Relaxed structures: Ti2Ni3Cu3

In Ti2Ni3Cu3, every Ti atom was replaced by Sc, Zr or Hf. Each began in the structure of Ti2Ni3Cu3, and the atoms and the lattice relaxed within its symmetry.

Ti2Ni3Cu3 (R32), relaxed in PBEsol (VASP):
{"group": "R32", "cell": {"a": 6.753, "c": 7.321}, "sites": [["Cu", "9e", 0, 0.74, 0.5], ["Ni", "9d", 0, 0.2958, 0], ["Ti", "6c", 0, 0, 0.2268]]}

Ti2Ni3Cu3 (R32), relaxed in AM05 (SIESTA):
{"group": "R32", "cell": {"a": 6.704, "c": 7.368}, "sites": [["Cu", "9e", 0, 0.7409, 0.5], ["Ni", "9d", 0, 0.2913, 0], ["Ti", "6c", 0, 0, 0.2287]]}

Sc2Ni3Cu3 (R32), unstable to distortion according to a learned potential, relaxed in PBEsol (VASP):
{"group": "R32", "cell": {"a": 7.039, "c": 7.39}, "sites": [["Cu", "9e", 0, 0.7499, 0.5], ["Ni", "9d", 0, 0.3125, 0], ["Sc", "6c", 0, 0, 0.2138]]}

Sc2Ni3Cu3 (R32), unstable to distortion according to a learned potential, relaxed in AM05 (SIESTA):
{"group": "R32", "cell": {"a": 6.999, "c": 7.385}, "sites": [["Cu", "9e", 0, 0.7482, 0.5], ["Ni", "9d", 0, 0.3097, 0], ["Sc", "6c", 0, 0, 0.215]]}

Zr2Ni3Cu3 (R32), unstable to distortion according to a learned potential, relaxed in PBEsol (VASP):
{"group": "R32", "cell": {"a": 7.089, "c": 7.409}, "sites": [["Cu", "9e", 0, 0.7423, 0.5], ["Ni", "9d", 0, 0.3048, 0], ["Zr", "6c", 0, 0, 0.2232]]}

Zr2Ni3Cu3 (R32), unstable to distortion according to a learned potential, relaxed in AM05 (SIESTA):
{"group": "R32", "cell": {"a": 7.067, "c": 7.398}, "sites": [["Cu", "9e", 0, 0.7426, 0.5], ["Ni", "9d", 0, 0.3039, 0], ["Zr", "6c", 0, 0, 0.2229]]}

Hf2Ni3Cu3 (R32), relaxed in PBEsol (VASP):
{"group": "R32", "cell": {"a": 7.011, "c": 7.435}, "sites": [["Cu", "9e", 0, 0.7471, 0.5], ["Hf", "6c", 0, 0, 0.2203], ["Ni", "9d", 0, 0.3029, 0]]}

Hf2Ni3Cu3 (R32), relaxed in AM05 (SIESTA):
{"group": "R32", "cell": {"a": 7.0, "c": 7.42}, "sites": [["Cu", "9e", 0, 0.7472, 0.5], ["Hf", "6c", 0, 0, 0.2199], ["Ni", "9d", 0, 0.3027, 0]]}

Hf2Ni3Cu3 (R32), held on the lattice of Ti2Ni3Cu3, relaxed in r2SCAN (VASP):
{"group": "R32", "cell": {"a": 6.776, "c": 7.376}, "sites": [["Cu", "9e", 0, 0.7489, 0.5], ["Hf", "6c", 0, 0, 0.2218], ["Ni", "9d", 0, 0.2977, 0]]}

Hf2Ni3Cu3 (R32), held on the lattice of Ti2Ni3Cu3, relaxed in PBEsol (VASP):
{"group": "R32", "cell": {"a": 6.753, "c": 7.321}, "sites": [["Cu", "9e", 0, 0.7491, 0.5], ["Hf", "6c", 0, 0, 0.2207], ["Ni", "9d", 0, 0.2988, 0]]}

Hf2Ni3Cu3 (R32), held on the lattice of Ti2Ni3Cu3, relaxed in AM05 (SIESTA):
{"group": "R32", "cell": {"a": 6.705, "c": 7.367}, "sites": [["Cu", "9e", 0, 0.7514, 0.5], ["Hf", "6c", 0, 0, 0.2205], ["Ni", "9d", 0, 0.2964, 0]]}
